Crystal record: Nb2W3S5Se5 (Cm)

Nb2W3S5Se5 was modelled from Ta2W3S5Se5 (Cm; itself made from WS2 by substitution) by replacing Ta by Nb.

The geometry is from PBE+D3(BJ) (420 eV cutoff) under symmetry constraints.

Computing times, on virtual CPUs of a shared Intel Xeon (Granite Rapids) server
Method | k-points | One run
PBE+D3(BJ) | 9×9×2 | 2.9 min on 4 CPUs
r2SCAN+SOC | 9×9×2 | 12 min on 6 CPUs
One run is the wall time to compute the 15-atom cell from scratch, at fixed geometry with those k-points, plus any analysis of its bands, orbitals and charges, which differs between methods.

The density of states is a broadened average over interpolated bands, and can be 20% or more from the value at the Fermi level itself. The formation energy's elemental references include the S8 molecule.

data_Nb2W3S5Se5
_symmetry_space_group_name_H-M 'Cm'
_symmetry_Int_Tables_number 8
_cell_length_a 12.375
_cell_length_b 3.282
_cell_length_c 14.718
_cell_angle_alpha 90
_cell_angle_beta 106.94
_cell_angle_gamma 90
loop_
_atom_site_label
_atom_site_fract_x
_atom_site_fract_y
_atom_site_fract_z
S1 0.0477 0 0.8499
S2 0.2136 0 0.687
S3 0.4562 0 0.6571
S4 0.8494 0 0.4565
S5 0.0151 0 0.2753
Se1 0.8005 0 0.882
Se2 0.6012 0 0.4853
Se3 0.2679 0 0.2482
Se4 0.4073 0 0.0822
Se5 0.6601 0 0.0464
Nb1 0.8029 0 0.6078
Nb2 0.1968 0 0.3955
W1 0.3987 0 0.8004
W2 0.6036 0 0.1993
W3 0.9982 0 0.9958

Method | Formation energy (eV/atom) | Volume per atom (Å³) | Density of states within 0.4 eV of E_F (states/eV per atom)
PBE+D3(BJ) | −0.860 | 19.06 | 0.33

It has no band gap in PBE+D3(BJ), and the states at the Fermi level are mainly Nb d and W d.